Relaxed structures: AgCu7O4

One point defect at a time was put into AgCu7O4: Cu vacancy (site 2 of 4); Ag interstitial. The perfect cell has 24 atoms. Its lattice was held, and the atoms relaxed.

A neutral Cu vacancy (site 2 of 4) in AgCu7O4 (P2/m), 24-atom cell, relaxed in PBEsol (VASP):
23
Lattice="4.2814 5.725 -0.3616 4.2814 -5.725 -0.3616 -3.7769 0 -6.1085" pbc="T T T"
Ag 0.537 -2.87 -6.46
Cu 0.51 -5.694 -6.428
Ag 0.443 2.87 -6.397
O 5.574 0.105 -5.164
O 3.407 -2.989 -5.126
O 3.496 2.921 -5.086
Cu 2.404 -1.512 -4.916
Cu 2.399 1.456 -4.889
Cu 2.354 4.359 -4.887
O 1.292 -0.03 -4.8
Cu 4.566 -0.003 -3.648
Cu 4.481 2.903 -3.536
Cu 0.202 2.82 -3.314
Cu 0.306 -0.008 -3.213
O 3.567 -0.017 -2.063
Cu 2.423 1.439 -2.001
Cu 2.399 4.288 -1.99
Cu 2.392 -4.281 -1.851
Cu 2.408 -1.457 -1.926
O 1.261 2.85 -1.797
O 1.246 -2.861 -1.66
O -0.732 0.02 -1.66
Cu 4.341 -0.022 -0.387

A neutral Ag interstitial in AgCu7O4 (P2/m), 24-atom cell, relaxed in PBEsol (VASP):
25
Lattice="4.2814 5.725 -0.3616 4.2814 -5.725 -0.3616 -3.7769 0 -6.1085" pbc="T T T"
Ag 0.487 -2.962 -6.468
Ag 0.487 2.962 -6.468
Ag 3.538 0 -6.175
O 3.47 -2.648 -5.026
O 3.47 2.648 -5.026
Cu 2.472 -4.167 -4.868
O 0.896 0 -4.895
Cu 2.472 4.167 -4.868
Cu 2.056 -1.469 -4.772
Cu 2.056 1.469 -4.772
O -2.771 0 -4.507
Cu 4.79 0 -3.673
Cu 4.573 -2.775 -3.565
Cu 4.573 2.775 -3.565
Cu 0.213 0 -3.217
O 3.571 0 -2.287
Cu 2.447 -1.472 -2.054
Cu 2.447 1.472 -2.054
Cu 2.521 -4.325 -1.968
Cu 2.521 4.325 -1.968
O 1.358 -2.921 -1.713
O 1.358 2.921 -1.713
O -0.524 0 -1.568
Cu 3.96 0 -0.477
Cu 1.215 0 -0.423
